Relaxed structures: Y4InSe3

In Y4InSe3, a fraction x of the Se atoms was replaced by S. Every composition used one cell of 8 atoms with 3 of these sites, and the atoms and the lattice relaxed.

Y4InSe3 (I4/mmm), relaxed in PBEsol (our DFT code):
{"group": "I4/mmm", "cell": {"a": 5.813, "c": 11.608}, "sites": [["In", "2a", 0, 0, 0], ["Se", "2b", 0, 0, 0.5], ["Se", "4d", 0, 0.5, 0.25], ["Y", "4c", 0, 0.5, 0], ["Y", "4e", 0, 0, 0.2553]]}

Y4InSe3 (I4/mmm), relaxed in MS0 (VASP):
{"group": "I4/mmm", "cell": {"a": 5.888, "c": 11.785}, "sites": [["In", "2a", 0, 0, 0], ["Se", "2b", 0, 0, 0.5], ["Se", "4d", 0, 0.5, 0.25], ["Y", "4c", 0, 0.5, 0], ["Y", "4e", 0, 0, 0.2526]]}

Y4InSe3 (I4/mmm), relaxed in r2SCAN+D3(BJ) (our DFT code):
{"group": "I4/mmm", "cell": {"a": 5.859, "c": 11.724}, "sites": [["In", "2a", 0, 0, 0], ["Se", "2b", 0, 0, 0.5], ["Se", "4d", 0, 0.5, 0.25], ["Y", "4c", 0, 0.5, 0], ["Y", "4e", 0, 0, 0.2528]]}

Y4InSe3 (I4/mmm), relaxed in HSE06 (our DFT code):
{"group": "I4/mmm", "cell": {"a": 5.879, "c": 11.759}, "sites": [["In", "2a", 0, 0, 0], ["Se", "2b", 0, 0, 0.5], ["Se", "4d", 0, 0.5, 0.25], ["Y", "4c", 0, 0.5, 0], ["Y", "4e", 0, 0, 0.2528]]}

Y4InSe3 (I4/mmm), relaxed in HSEsol (our DFT code):
{"group": "I4/mmm", "cell": {"a": 5.821, "c": 11.639}, "sites": [["In", "2a", 0, 0, 0], ["Se", "2b", 0, 0, 0.5], ["Se", "4d", 0, 0.5, 0.25], ["Y", "4c", 0, 0.5, 0], ["Y", "4e", 0, 0, 0.2535]]}

Y4InSe3 (I4/mmm), relaxed in LDA (CP2K):
{"group": "I4/mmm", "cell": {"a": 5.749, "c": 11.479}, "sites": [["In", "2a", 0, 0, 0], ["Se", "2b", 0, 0, 0.5], ["Se", "4d", 0, 0.5, 0.25], ["Y", "4c", 0, 0.5, 0], ["Y", "4e", 0, 0, 0.2552]]}

Y4InSe2S (I4/mmm), relaxed in PBEsol (our DFT code):
{"group": "I4/mmm", "cell": {"a": 5.768, "c": 11.455}, "sites": [["In", "2a", 0, 0, 0], ["S", "2b", 0, 0, 0.5], ["Se", "4d", 0, 0.5, 0.25], ["Y", "4c", 0, 0.5, 0], ["Y", "4e", 0, 0, 0.2612]]}

Y4InSe2S (I4/mmm), relaxed in MS0 (VASP):
{"group": "I4/mmm", "cell": {"a": 5.843, "c": 11.626}, "sites": [["In", "2a", 0, 0, 0], ["S", "2b", 0, 0, 0.5], ["Se", "4d", 0, 0.5, 0.25], ["Y", "4c", 0, 0.5, 0], ["Y", "4e", 0, 0, 0.2582]]}

Y4InSe2S (I4/mmm), relaxed in r2SCAN+D3(BJ) (our DFT code):
{"group": "I4/mmm", "cell": {"a": 5.813, "c": 11.568}, "sites": [["In", "2a", 0, 0, 0], ["S", "2b", 0, 0, 0.5], ["Se", "4d", 0, 0.5, 0.25], ["Y", "4c", 0, 0.5, 0], ["Y", "4e", 0, 0, 0.2585]]}

Y4InSe2S (I4/mmm), relaxed in HSE06 (our DFT code):
{"group": "I4/mmm", "cell": {"a": 5.834, "c": 11.596}, "sites": [["In", "2a", 0, 0, 0], ["S", "2b", 0, 0, 0.5], ["Se", "4d", 0, 0.5, 0.25], ["Y", "4c", 0, 0.5, 0], ["Y", "4e", 0, 0, 0.2587]]}

Y4InSe2S (I4/mmm), relaxed in HSEsol (our DFT code):
{"group": "I4/mmm", "cell": {"a": 5.775, "c": 11.486}, "sites": [["In", "2a", 0, 0, 0], ["S", "2b", 0, 0, 0.5], ["Se", "4d", 0, 0.5, 0.25], ["Y", "4c", 0, 0.5, 0], ["Y", "4e", 0, 0, 0.2595]]}

Y4InSe2S (I4/mmm), relaxed in LDA (CP2K):
{"group": "I4/mmm", "cell": {"a": 5.703, "c": 11.329}, "sites": [["In", "2a", 0, 0, 0], ["S", "2b", 0, 0, 0.5], ["Se", "4d", 0, 0.5, 0.25], ["Y", "4c", 0, 0.5, 0], ["Y", "4e", 0, 0, 0.2611]]}

Y4InSeS2 (I-4m2), relaxed in PBEsol (our DFT code):
{"group": "I-4m2", "cell": {"a": 5.715, "c": 11.348}, "sites": [["In", "2a", 0, 0, 0], ["S", "2b", 0, 0, 0.5], ["S", "2d", 0, 0.5, 0.75], ["Se", "2c", 0, 0.5, 0.25], ["Y", "4e", 0, 0, 0.2609], ["Y", "4f", 0, 0.5, 0.5053]]}

Y4InSeS2 (I-4m2), relaxed in r2SCAN+D3(BJ) (our DFT code):
{"group": "I-4m2", "cell": {"a": 5.761, "c": 11.462}, "sites": [["In", "2a", 0, 0, 0], ["S", "2b", 0, 0, 0.5], ["S", "2d", 0, 0.5, 0.75], ["Se", "2c", 0, 0.5, 0.25], ["Y", "4e", 0, 0, 0.2584], ["Y", "4f", 0, 0.5, 0.5051]]}

Y4InSeS2 (I-4m2), relaxed in HSE06 (our DFT code):
{"group": "I-4m2", "cell": {"a": 5.78, "c": 11.49}, "sites": [["In", "2a", 0, 0, 0], ["S", "2b", 0, 0, 0.5], ["S", "2d", 0, 0.5, 0.75], ["Se", "2c", 0, 0.5, 0.25], ["Y", "4e", 0, 0, 0.2586], ["Y", "4f", 0, 0.5, 0.5053]]}

Y4InS3 (I4/mmm), relaxed in PBEsol (our DFT code):
{"group": "I4/mmm", "cell": {"a": 5.657, "c": 11.252}, "sites": [["In", "2a", 0, 0, 0], ["S", "2b", 0, 0, 0.5], ["S", "4d", 0, 0.5, 0.25], ["Y", "4c", 0, 0.5, 0], ["Y", "4e", 0, 0, 0.2607]]}

Y4InS3 (I4/mmm), relaxed in MS0 (VASP):
{"group": "I4/mmm", "cell": {"a": 5.733, "c": 11.429}, "sites": [["In", "2a", 0, 0, 0], ["S", "2b", 0, 0, 0.5], ["S", "4d", 0, 0.5, 0.25], ["Y", "4c", 0, 0.5, 0], ["Y", "4e", 0, 0, 0.258]]}

Y4InS3 (I4/mmm), relaxed in r2SCAN+D3(BJ) (our DFT code):
{"group": "I4/mmm", "cell": {"a": 5.703, "c": 11.367}, "sites": [["In", "2a", 0, 0, 0], ["S", "2b", 0, 0, 0.5], ["S", "4d", 0, 0.5, 0.25], ["Y", "4c", 0, 0.5, 0], ["Y", "4e", 0, 0, 0.2584]]}

Y4InS3 (I4/mmm), relaxed in HSE06 (our DFT code):
{"group": "I4/mmm", "cell": {"a": 5.721, "c": 11.396}, "sites": [["In", "2a", 0, 0, 0], ["S", "2b", 0, 0, 0.5], ["S", "4d", 0, 0.5, 0.25], ["Y", "4c", 0, 0.5, 0], ["Y", "4e", 0, 0, 0.2585]]}

Y4InS3 (I4/mmm), relaxed in HSEsol (our DFT code):
{"group": "I4/mmm", "cell": {"a": 5.665, "c": 11.288}, "sites": [["In", "2a", 0, 0, 0], ["S", "2b", 0, 0, 0.5], ["S", "4d", 0, 0.5, 0.25], ["Y", "4c", 0, 0.5, 0], ["Y", "4e", 0, 0, 0.2592]]}

Y4InS3 (I4/mmm), relaxed in LDA (CP2K):
{"group": "I4/mmm", "cell": {"a": 5.593, "c": 11.124}, "sites": [["In", "2a", 0, 0, 0], ["S", "2b", 0, 0, 0.5], ["S", "4d", 0, 0.5, 0.25], ["Y", "4c", 0, 0.5, 0], ["Y", "4e", 0, 0, 0.2607]]}
